Relaxed structures: BaAl2O4

Biaxial strain was applied to BaAl2O4 in the (0001) plane. Positive strain is tensile. The atoms and the rest of the lattice relaxed, so that the only stress is the imposed one.

BaAl2O4 (P6322), relaxed in PBEsol (Quantum ESPRESSO):
{"group": "P6_322", "cell": {"a": 5.196, "c": 8.899}, "sites": [["Al", "4f", "1/3", "2/3", 0.0535], ["Ba", "2b", 0, 0, 0.25], ["O", "2c", "1/3", "2/3", 0.25], ["O", "6g", 0, 0.3482, 0.5]]}

BaAl2O4 (P6322), relaxed in optPBE-vdW (VASP):
{"group": "P6_322", "cell": {"a": 5.253, "c": 8.96}, "sites": [["Al", "4f", "1/3", "2/3", 0.0538], ["Ba", "2b", 0, 0, 0.25], ["O", "2c", "1/3", "2/3", 0.25], ["O", "6g", 0, 0.3527, 0.5]]}

BaAl2O4 (P6322), -2.4% biaxial strain in the (0001) plane, relaxed in HSE06 (VASP):
{"group": "P6_322", "cell": {"a": 5.084, "c": 8.985}, "sites": [["Al", "4f", "1/3", "2/3", 0.0554], ["Ba", "2b", 0, 0, 0.25], ["O", "2c", "1/3", "2/3", 0.25], ["O", "6g", 0, 0.3457, 0.5]]}

BaAl2O4 (P6322), -2.4% biaxial strain in the (0001) plane, relaxed in PBEsol (Quantum ESPRESSO):
{"group": "P6_322", "cell": {"a": 5.071, "c": 9.004}, "sites": [["Al", "4f", "1/3", "2/3", 0.0549], ["Ba", "2b", 0, 0, 0.25], ["O", "2c", "1/3", "2/3", 0.25], ["O", "6g", 0, 0.3397, 0.5]]}

BaAl2O4 (P6322), -2.4% biaxial strain in the (0001) plane, relaxed in r2SCAN (VASP):
{"group": "P6_322", "cell": {"a": 5.079, "c": 8.993}, "sites": [["Al", "4f", "1/3", "2/3", 0.0554], ["Ba", "2b", 0, 0, 0.25], ["O", "2c", "1/3", "2/3", 0.25], ["O", "6g", 0, 0.345, 0.5]]}

BaAl2O4 (P6322), -2.4% biaxial strain in the (0001) plane, relaxed in optPBE-vdW (VASP):
{"group": "P6_322", "cell": {"a": 5.128, "c": 9.062}, "sites": [["Al", "4f", "1/3", "2/3", 0.0551], ["Ba", "2b", 0, 0, 0.25], ["O", "2c", "1/3", "2/3", 0.25], ["O", "6g", 0, 0.3443, 0.5]]}

BaAl2O4 (P6322), -1.2% biaxial strain in the (0001) plane, relaxed in HSE06 (VASP):
{"group": "P6_322", "cell": {"a": 5.147, "c": 8.935}, "sites": [["Al", "4f", "1/3", "2/3", 0.0548], ["Ba", "2b", 0, 0, 0.25], ["O", "2c", "1/3", "2/3", 0.25], ["O", "6g", 0, 0.35, 0.5]]}

BaAl2O4 (P6322), -1.2% biaxial strain in the (0001) plane, relaxed in PBEsol (Quantum ESPRESSO):
{"group": "P6_322", "cell": {"a": 5.133, "c": 8.95}, "sites": [["Al", "4f", "1/3", "2/3", 0.0542], ["Ba", "2b", 0, 0, 0.25], ["O", "2c", "1/3", "2/3", 0.25], ["O", "6g", 0, 0.3439, 0.5]]}

BaAl2O4 (P6322), -1.2% biaxial strain in the (0001) plane, relaxed in r2SCAN (VASP):
{"group": "P6_322", "cell": {"a": 5.141, "c": 8.941}, "sites": [["Al", "4f", "1/3", "2/3", 0.0547], ["Ba", "2b", 0, 0, 0.25], ["O", "2c", "1/3", "2/3", 0.25], ["O", "6g", 0, 0.3494, 0.5]]}

BaAl2O4 (P6322), -1.2% biaxial strain in the (0001) plane, relaxed in optPBE-vdW (VASP):
{"group": "P6_322", "cell": {"a": 5.191, "c": 9.009}, "sites": [["Al", "4f", "1/3", "2/3", 0.0544], ["Ba", "2b", 0, 0, 0.25], ["O", "2c", "1/3", "2/3", 0.25], ["O", "6g", 0, 0.3485, 0.5]]}

BaAl2O4 (P6322), +1.2% biaxial strain in the (0001) plane, relaxed in HSE06 (VASP):
{"group": "P6_322", "cell": {"a": 5.272, "c": 8.844}, "sites": [["Al", "4f", "1/3", "2/3", 0.0535], ["Ba", "2b", 0, 0, 0.25], ["O", "2c", "1/3", "2/3", 0.25], ["O", "6g", 0, 0.3589, 0.5]]}

BaAl2O4 (P6322), +1.2% biaxial strain in the (0001) plane, relaxed in PBEsol (Quantum ESPRESSO):
{"group": "P6_322", "cell": {"a": 5.258, "c": 8.85}, "sites": [["Al", "4f", "1/3", "2/3", 0.0528], ["Ba", "2b", 0, 0, 0.25], ["O", "2c", "1/3", "2/3", 0.25], ["O", "6g", 0, 0.3525, 0.5]]}

BaAl2O4 (P6322), +1.2% biaxial strain in the (0001) plane, relaxed in r2SCAN (VASP):
{"group": "P6_322", "cell": {"a": 5.266, "c": 8.846}, "sites": [["Al", "4f", "1/3", "2/3", 0.0534], ["Ba", "2b", 0, 0, 0.25], ["O", "2c", "1/3", "2/3", 0.25], ["O", "6g", 0, 0.3582, 0.5]]}

BaAl2O4 (P6322), +1.2% biaxial strain in the (0001) plane, relaxed in optPBE-vdW (VASP):
{"group": "P6_322", "cell": {"a": 5.317, "c": 8.912}, "sites": [["Al", "4f", "1/3", "2/3", 0.0531], ["Ba", "2b", 0, 0, 0.25], ["O", "2c", "1/3", "2/3", 0.25], ["O", "6g", 0, 0.3571, 0.5]]}

BaAl2O4 (P6322), +2.4% biaxial strain in the (0001) plane, relaxed in HSE06 (VASP):
{"group": "P6_322", "cell": {"a": 5.334, "c": 8.802}, "sites": [["Al", "4f", "1/3", "2/3", 0.053], ["Ba", "2b", 0, 0, 0.25], ["O", "2c", "1/3", "2/3", 0.25], ["O", "6g", 0, 0.3634, 0.5]]}

BaAl2O4 (P6322), +2.4% biaxial strain in the (0001) plane, relaxed in PBEsol (Quantum ESPRESSO):
{"group": "P6_322", "cell": {"a": 5.32, "c": 8.805}, "sites": [["Al", "4f", "1/3", "2/3", 0.0522], ["Ba", "2b", 0, 0, 0.25], ["O", "2c", "1/3", "2/3", 0.25], ["O", "6g", 0, 0.3569, 0.5]]}

BaAl2O4 (P6322), +2.4% biaxial strain in the (0001) plane, relaxed in r2SCAN (VASP):
{"group": "P6_322", "cell": {"a": 5.329, "c": 8.803}, "sites": [["Al", "4f", "1/3", "2/3", 0.0528], ["Ba", "2b", 0, 0, 0.25], ["O", "2c", "1/3", "2/3", 0.25], ["O", "6g", 0, 0.3627, 0.5]]}

BaAl2O4 (P6322), +2.4% biaxial strain in the (0001) plane, relaxed in optPBE-vdW (VASP):
{"group": "P6_322", "cell": {"a": 5.38, "c": 8.868}, "sites": [["Al", "4f", "1/3", "2/3", 0.0525], ["Ba", "2b", 0, 0, 0.25], ["O", "2c", "1/3", "2/3", 0.25], ["O", "6g", 0, 0.3614, 0.5]]}

BaAl2O4 (P6322), +2.4% biaxial strain in the (0001) plane, other dimensions held, relaxed in HSE06 (VASP):
{"group": "P6_322", "cell": {"a": 5.334, "c": 8.888}, "sites": [["Al", "4f", "1/3", "2/3", 0.0538], ["Ba", "2b", 0, 0, 0.25], ["O", "2c", "1/3", "2/3", 0.25], ["O", "6g", 0, 0.3643, 0.5]]}

BaAl2O4 (P6322), +2.4% biaxial strain in the (0001) plane, other dimensions held, relaxed in PBEsol (Quantum ESPRESSO):
{"group": "P6_322", "cell": {"a": 5.32, "c": 8.899}, "sites": [["Al", "4f", "1/3", "2/3", 0.0532], ["Ba", "2b", 0, 0, 0.25], ["O", "2c", "1/3", "2/3", 0.25], ["O", "6g", 0, 0.3579, 0.5]]}

BaAl2O4 (P6322), +2.4% biaxial strain in the (0001) plane, other dimensions held, relaxed in r2SCAN (VASP):
{"group": "P6_322", "cell": {"a": 5.329, "c": 8.892}, "sites": [["Al", "4f", "1/3", "2/3", 0.0537], ["Ba", "2b", 0, 0, 0.25], ["O", "2c", "1/3", "2/3", 0.25], ["O", "6g", 0, 0.3636, 0.5]]}

BaAl2O4 (P6322), +2.4% biaxial strain in the (0001) plane, other dimensions held, relaxed in optPBE-vdW (VASP):
{"group": "P6_322", "cell": {"a": 5.38, "c": 8.96}, "sites": [["Al", "4f", "1/3", "2/3", 0.0534], ["Ba", "2b", 0, 0, 0.25], ["O", "2c", "1/3", "2/3", 0.25], ["O", "6g", 0, 0.3623, 0.5]]}
